Relaxed structures: RbCrVCl6

The V and Cr atoms of RbCrVCl6 were arranged in different patterns on the sites that they share. All patterns used one cell of 18 atoms with 4 of these sites, and the atoms and the lattice relaxed.

RbCrVCl6 (P312), spin-polarized, relaxed in PBEsol (VASP):
{"group": "P312", "cell": {"a": 6.195, "c": 7.348}, "sites": [["Cl", "6l", 0.338, 0.0324, 0.3184], ["Cr", "1f", "2/3", "1/3", 0.5], ["Rb", "1c", "1/3", "2/3", 0], ["V", "1b", 0, 0, 0.5]]}

RbCrVCl6 (P-31c), spin-polarized, relaxed in PBEsol (VASP):
{"group": "P-31c", "cell": {"a": 6.195, "c": 14.696}, "sites": [["Cl", "12i", 0.0047, 0.3657, 0.1592], ["Cr", "2c", "1/3", "2/3", 0.25], ["Rb", "2b", 0, 0, 0], ["V", "2d", "1/3", "2/3", 0.75]]}

RbCrVCl6 (P-31m), spin-polarized, relaxed in PBEsol (VASP):
{"group": "P-31m", "cell": {"a": 6.195, "c": 14.774}, "sites": [["Cl", "6k", 0, 0.3618, 0.908], ["Cl", "6k", 0, 0.3661, 0.4095], ["Cr", "2d", "1/3", "2/3", 0.5], ["Rb", "2e", 0, 0, 0.2474], ["V", "2c", "1/3", "2/3", 0]]}
